Relaxed structures: Hf3Si3N8

Biaxial strain was applied to Hf3Si3N8 in the (001) plane. Positive strain is tensile. Indices refer to the conventional cell of the ordered crystal (C2). The atoms and the rest of the lattice relaxed, so that the only stress is the imposed one.

Hf3Si3N8 (C2), -0.5% biaxial strain in the (001) plane, relaxed in r2SCAN (VASP):
{"group": "C2", "cell": {"a": 9.221, "b": 7.3, "c": 6.589, "beta": 133.38}, "sites": [["Hf", "2b", 0, 0.9496, 0.5], ["Hf", "4c", 0.063, 0.4977, 0.3155], ["N", "4c", 0.0317, 0.7615, 0.7458], ["N", "4c", 0.0318, 0.2167, 0.8059], ["N", "4c", 0.2087, 0.5474, 0.1972], ["N", "4c", 0.2387, 0.9569, 0.2382], ["Si", "2a", 0, 0.0848, 0], ["Si", "4c", 0.2347, 0.7526, 0.0935]]}

Hf3Si3N8 (C2), -0.5% biaxial strain in the (001) plane, relaxed in PBEsol (VASP):
{"group": "C2", "cell": {"a": 9.195, "b": 7.297, "c": 6.571, "beta": 133.39}, "sites": [["Hf", "2b", 0, 0.9513, 0.5], ["Hf", "4c", 0.0619, 0.4974, 0.314], ["N", "4c", 0.0274, 0.7636, 0.7432], ["N", "4c", 0.0299, 0.2156, 0.8029], ["N", "4c", 0.2067, 0.5451, 0.1921], ["N", "4c", 0.2419, 0.9584, 0.2394], ["Si", "2a", 0, 0.083, 0], ["Si", "4c", 0.2346, 0.7528, 0.0926]]}

Hf3Si3N8 (C2), +0.5% biaxial strain in the (001) plane, relaxed in r2SCAN (VASP):
{"group": "C2", "cell": {"a": 9.314, "b": 7.373, "c": 6.6, "beta": 133.91}, "sites": [["Hf", "2b", 0, 0.9471, 0.5], ["Hf", "4c", 0.0629, 0.4979, 0.3134], ["N", "4c", 0.0308, 0.7597, 0.7443], ["N", "4c", 0.0333, 0.2184, 0.8083], ["N", "4c", 0.21, 0.5486, 0.1988], ["N", "4c", 0.2375, 0.9561, 0.2381], ["Si", "2a", 0, 0.0859, 0], ["Si", "4c", 0.2352, 0.7529, 0.0949]]}

Hf3Si3N8 (C2), +0.5% biaxial strain in the (001) plane, relaxed in PBEsol (VASP):
{"group": "C2", "cell": {"a": 9.287, "b": 7.371, "c": 6.582, "beta": 133.92}, "sites": [["Hf", "2b", 0, 0.9486, 0.5], ["Hf", "4c", 0.0619, 0.4976, 0.3121], ["N", "4c", 0.0269, 0.7615, 0.7416], ["N", "4c", 0.0315, 0.2175, 0.8054], ["N", "4c", 0.2081, 0.5465, 0.1941], ["N", "4c", 0.2403, 0.9574, 0.2392], ["Si", "2a", 0, 0.0844, 0], ["Si", "4c", 0.2352, 0.7531, 0.0941]]}

Hf3Si3N8 (C2), +1% biaxial strain in the (001) plane, relaxed in r2SCAN (VASP):
{"group": "C2", "cell": {"a": 9.36, "b": 7.41, "c": 6.607, "beta": 134.18}, "sites": [["Hf", "2b", 0, 0.9457, 0.5], ["Hf", "4c", 0.063, 0.498, 0.3124], ["N", "4c", 0.0303, 0.7588, 0.7435], ["N", "4c", 0.0341, 0.2194, 0.8096], ["N", "4c", 0.2107, 0.5492, 0.1997], ["N", "4c", 0.237, 0.9557, 0.238], ["Si", "2a", 0, 0.0864, 0], ["Si", "4c", 0.2355, 0.753, 0.0956]]}

Hf3Si3N8 (C2), +1% biaxial strain in the (001) plane, relaxed in PBEsol (VASP):
{"group": "C2", "cell": {"a": 9.334, "b": 7.407, "c": 6.589, "beta": 134.19}, "sites": [["Hf", "2b", 0, 0.9473, 0.5], ["Hf", "4c", 0.0621, 0.4976, 0.3112], ["N", "4c", 0.0265, 0.7604, 0.7408], ["N", "4c", 0.0324, 0.2185, 0.8067], ["N", "4c", 0.2088, 0.5471, 0.1953], ["N", "4c", 0.2395, 0.957, 0.2389], ["Si", "2a", 0, 0.0851, 0], ["Si", "4c", 0.2354, 0.7532, 0.0949]]}

Hf3Si3N8 (C2), +1% biaxial strain in the (001) plane, other dimensions held, relaxed in r2SCAN (VASP):
{"group": "C2", "cell": {"a": 9.36, "b": 7.41, "c": 6.626, "beta": 133.92}, "sites": [["Hf", "2b", 0, 0.9452, 0.5], ["Hf", "4c", 0.0633, 0.498, 0.3135], ["N", "4c", 0.0324, 0.7584, 0.7454], ["N", "4c", 0.0344, 0.2198, 0.8103], ["N", "4c", 0.2115, 0.5495, 0.2017], ["N", "4c", 0.2365, 0.9556, 0.2382], ["Si", "2a", 0, 0.0866, 0], ["Si", "4c", 0.2356, 0.7528, 0.0959]]}

Hf3Si3N8 (C2), +1% biaxial strain in the (001) plane, other dimensions held, relaxed in PBEsol (VASP):
{"group": "C2", "cell": {"a": 9.334, "b": 7.407, "c": 6.607, "beta": 133.94}, "sites": [["Hf", "2b", 0, 0.9468, 0.5], ["Hf", "4c", 0.0622, 0.4977, 0.3121], ["N", "4c", 0.0287, 0.7601, 0.7426], ["N", "4c", 0.0327, 0.2189, 0.8074], ["N", "4c", 0.2095, 0.5474, 0.197], ["N", "4c", 0.239, 0.9568, 0.2393], ["Si", "2a", 0, 0.0853, 0], ["Si", "4c", 0.2355, 0.753, 0.0951]]}
